Relaxed structures: ZnSiP2

In ZnSiP2, a fraction x of the P atoms was replaced by As. Every composition used one cell of 8 atoms with 4 of these sites, and the atoms and the lattice relaxed.

ZnSiP2 (I-42d), relaxed in MS-B86bl (VASP):
{"group": "I-42d", "cell": {"a": 5.395, "c": 10.52}, "sites": [["P", "8d", 0.232, 0.75, 0.625], ["Si", "4b", 0, 0, 0.5], ["Zn", "4a", 0, 0, 0]]}

ZnSiP2 (I-42d), relaxed in WC (SIESTA):
{"group": "I-42d", "cell": {"a": 5.388, "c": 10.499}, "sites": [["P", "8d", 0.2351, 0.75, 0.625], ["Si", "4b", 0, 0, 0.5], ["Zn", "4a", 0, 0, 0]]}

ZnSiAsP (I212121), relaxed in LDA (GPAW):
{"group": "I2_12_12_1", "cell": {"a": 5.397, "b": 5.432, "c": 10.624}, "sites": [["As", "4a", 0.2452, 0, 0.25], ["P", "4b", 0.25, 0.4849, 0], ["Si", "4c", 0, 0.25, 0.1214], ["Zn", "4c", 0, 0.25, 0.617]]}

ZnSiAsP (I212121), relaxed in MS-B86bl (VASP):
{"group": "I2_12_12_1", "cell": {"a": 5.49, "b": 5.53, "c": 10.75}, "sites": [["As", "4a", 0.2394, 0, 0.25], ["P", "4b", 0.25, 0.4798, 0], ["Si", "4c", 0, 0.25, 0.1206], ["Zn", "4c", 0, 0.25, 0.6188]]}

ZnSiAsP (I212121), relaxed in r2SCAN+SOC (our DFT code):
{"group": "I2_12_12_1", "cell": {"a": 5.468, "b": 5.506, "c": 10.703}, "sites": [["As", "4a", 0.2401, 0, 0.25], ["P", "4b", 0.25, 0.4804, 0], ["Si", "4c", 0, 0.25, 0.1213], ["Zn", "4c", 0, 0.25, 0.6174]]}

ZnSiAsP (I212121), relaxed in WC (SIESTA):
{"group": "I2_12_12_1", "cell": {"a": 5.484, "b": 5.532, "c": 10.746}, "sites": [["As", "4a", 0.2427, 0, 0.25], ["P", "4b", 0.25, 0.4814, 0], ["Si", "4c", 0, 0.25, 0.1213], ["Zn", "4c", 0, 0.25, 0.6162]]}

ZnSiAs2 (I-42d), relaxed in MS-B86bl (VASP):
{"group": "I-42d", "cell": {"a": 5.631, "c": 10.993}, "sites": [["As", "8d", 0.2374, 0.75, 0.625], ["Si", "4b", 0, 0, 0.5], ["Zn", "4a", 0, 0, 0]]}

ZnSiAs2 (I-42d), relaxed in r2SCAN+SOC (our DFT code):
{"group": "I-42d", "cell": {"a": 5.605, "c": 10.928}, "sites": [["As", "8d", 0.2372, 0.75, 0.625], ["Si", "4b", 0, 0, 0.5], ["Zn", "4a", 0, 0, 0]]}

ZnSiAs2 (I-42d), relaxed in WC (SIESTA):
{"group": "I-42d", "cell": {"a": 5.636, "c": 10.983}, "sites": [["As", "8d", 0.2389, 0.75, 0.625], ["Si", "4b", 0, 0, 0.5], ["Zn", "4a", 0, 0, 0]]}
